Relaxed structures: Sr2RhGa

In Sr2RhGa, one Ga atom in 7 was replaced by Li or Sn. All runs used one cell of 28 atoms, in which the atoms and the lattice relaxed.

Sr2RhGa (R3m), relaxed in PBEsol:
{"group": "R3m", "cell": {"a": 4.284, "c": 23.959}, "sites": [["Ga", "3a", 0, 0, 0.2464], ["Rh", "3a", 0, 0, 0.5801], ["Sr", "3a", 0, 0, 0.8275], ["Sr", "3a", 0, 0, 0.9987]]}

Sr2RhGa (R3m), relaxed in HSE06:
{"group": "R3m", "cell": {"a": 4.304, "c": 24.817}, "sites": [["Ga", "3a", 0, 0, 0.2465], ["Rh", "3a", 0, 0, 0.58], ["Sr", "3a", 0, 0, 0.8277], ["Sr", "3a", 0, 0, 0.9985]]}

Li substituting for Ga in Sr2RhGa (R3m), 1 in 7, relaxed in r2SCAN:
{"group": "R3", "cell": {"a": 11.432, "c": 24.487}, "sites": [["Ga", "9b", 0.0441, 0.2358, 0.4204], ["Ga", "9b", 0.1434, 0.7125, 0.7534], ["Li", "3a", 0, 0, 0.7538], ["Rh", "3a", 0, 0, 0.4205], ["Rh", "9b", 0.0459, 0.2367, 0.0863], ["Rh", "9b", 0.1341, 0.7178, 0.42], ["Sr", "3a", 0, 0, 0.0005], ["Sr", "3a", 0, 0, 0.1723], ["Sr", "9b", 0.0482, 0.2383, 0.6691], ["Sr", "9b", 0.0486, 0.2388, 0.8381], ["Sr", "9b", 0.1407, 0.7118, 0.1721], ["Sr", "9b", 0.1411, 0.7117, 0.0019]]}

Li substituting for Ga in Sr2RhGa (R3m), 1 in 7, relaxed in PBEsol:
{"group": "R3", "cell": {"a": 11.37, "c": 23.841}, "sites": [["Ga", "9b", 0.0462, 0.8101, 0.9132], ["Ga", "9b", 0.1417, 0.4305, 0.2463], ["Li", "3a", 0, 0, 0.2464], ["Rh", "3a", 0, 0, 0.5798], ["Rh", "9b", 0.0505, 0.8021, 0.2467], ["Rh", "9b", 0.1427, 0.4299, 0.5803], ["Sr", "3a", 0, 0, 0.8274], ["Sr", "3a", 0, 0, 0.9994], ["Sr", "9b", 0.0451, 0.8075, 0.665], ["Sr", "9b", 0.0454, 0.8074, 0.4944], ["Sr", "9b", 0.1434, 0.4288, 0.8283], ["Sr", "9b", 0.1434, 0.4288, 0.9978]]}

Li substituting for Ga in Sr2RhGa (R3m), 1 in 7, relaxed in HSE06:
{"group": "R3", "cell": {"a": 11.453, "c": 24.507}, "sites": [["Ga", "9b", 0.0438, 0.2357, 0.4204], ["Ga", "9b", 0.1427, 0.7116, 0.7534], ["Li", "3a", 0, 0, 0.7537], ["Rh", "3a", 0, 0, 0.4206], ["Rh", "9b", 0.0449, 0.2363, 0.0863], ["Rh", "9b", 0.1337, 0.7182, 0.42], ["Sr", "3a", 0, 0, 0.0005], ["Sr", "3a", 0, 0, 0.1725], ["Sr", "9b", 0.0485, 0.2382, 0.6689], ["Sr", "9b", 0.0488, 0.2386, 0.8382], ["Sr", "9b", 0.1407, 0.7114, 0.1722], ["Sr", "9b", 0.1409, 0.7112, 0.0018]]}

Li substituting for Ga in Sr2RhGa (R3m), 1 in 7, relaxed in HSE12s:
{"group": "R3", "cell": {"a": 11.44, "c": 24.525}, "sites": [["Ga", "9b", 0.0446, 0.8093, 0.9132], ["Ga", "9b", 0.1416, 0.431, 0.2463], ["Li", "3a", 0, 0, 0.2463], ["Rh", "3a", 0, 0, 0.5794], ["Rh", "9b", 0.0515, 0.7998, 0.2467], ["Rh", "9b", 0.1415, 0.4303, 0.5803], ["Sr", "3a", 0, 0, 0.8273], ["Sr", "3a", 0, 0, 0.9996], ["Sr", "9b", 0.0445, 0.8075, 0.6649], ["Sr", "9b", 0.0447, 0.8073, 0.4943], ["Sr", "9b", 0.1434, 0.4281, 0.9979], ["Sr", "9b", 0.1434, 0.4278, 0.8283]]}

Sn substituting for Ga in Sr2RhGa (R3m), 1 in 7, relaxed in r2SCAN:
{"group": "R3", "cell": {"a": 11.466, "c": 24.641}, "sites": [["Ga", "9b", 0.0477, 0.8126, 0.913], ["Ga", "9b", 0.1431, 0.4314, 0.2465], ["Rh", "3a", 0, 0, 0.5802], ["Rh", "9b", 0.0501, 0.7987, 0.2467], ["Rh", "9b", 0.1438, 0.4283, 0.58], ["Sn", "3a", 0, 0, 0.2464], ["Sr", "3a", 0, 0, 0.8274], ["Sr", "3a", 0, 0, 0.9988], ["Sr", "9b", 0.0469, 0.8089, 0.4943], ["Sr", "9b", 0.0471, 0.8089, 0.6653], ["Sr", "9b", 0.1386, 0.4238, 0.9993], ["Sr", "9b", 0.1386, 0.4238, 0.8268]]}

Sn substituting for Ga in Sr2RhGa (R3m), 1 in 7, relaxed in PBEsol:
{"group": "R3", "cell": {"a": 11.419, "c": 24.163}, "sites": [["Ga", "9b", 0.0469, 0.812, 0.9132], ["Ga", "9b", 0.1434, 0.4313, 0.2464], ["Rh", "3a", 0, 0, 0.58], ["Rh", "9b", 0.0497, 0.7991, 0.2467], ["Rh", "9b", 0.1427, 0.4282, 0.5802], ["Sn", "3a", 0, 0, 0.2461], ["Sr", "3a", 0, 0, 0.8287], ["Sr", "3a", 0, 0, 0.9979], ["Sr", "9b", 0.0471, 0.8088, 0.6646], ["Sr", "9b", 0.0473, 0.8085, 0.4952], ["Sr", "9b", 0.1383, 0.423, 0.8278], ["Sr", "9b", 0.1384, 0.4234, 0.9981]]}

Sn substituting for Ga in Sr2RhGa (R3m), 1 in 7, relaxed in HSE06:
{"group": "R3", "cell": {"a": 11.466, "c": 24.783}, "sites": [["Ga", "9b", 0.0444, 0.2348, 0.4201], ["Ga", "9b", 0.1481, 0.7171, 0.7538], ["Rh", "3a", 0, 0, 0.4198], ["Rh", "9b", 0.0515, 0.239, 0.0868], ["Rh", "9b", 0.1311, 0.7168, 0.4199], ["Sn", "3a", 0, 0, 0.7532], ["Sr", "3a", 0, 0, 0.0011], ["Sr", "3a", 0, 0, 0.1729], ["Sr", "9b", 0.0467, 0.2411, 0.8398], ["Sr", "9b", 0.0474, 0.2421, 0.6673], ["Sr", "9b", 0.1408, 0.7133, 0.0013], ["Sr", "9b", 0.1409, 0.7129, 0.1725]]}

Sn substituting for Ga in Sr2RhGa (R3m), 1 in 7, relaxed in HSE12s:
{"group": "R3", "cell": {"a": 11.44, "c": 24.843}, "sites": [["Ga", "9b", 0.0516, 0.8158, 0.9129], ["Ga", "9b", 0.1426, 0.4321, 0.2465], ["Rh", "3a", 0, 0, 0.5802], ["Rh", "9b", 0.0505, 0.7968, 0.2468], ["Rh", "9b", 0.1468, 0.4275, 0.5799], ["Sn", "3a", 0, 0, 0.2466], ["Sr", "3a", 0, 0, 0.8267], ["Sr", "3a", 0, 0, 0.9991], ["Sr", "9b", 0.0458, 0.8069, 0.4941], ["Sr", "9b", 0.0463, 0.807, 0.6655], ["Sr", "9b", 0.139, 0.4254, 0.9995], ["Sr", "9b", 0.1392, 0.4262, 0.8267]]}
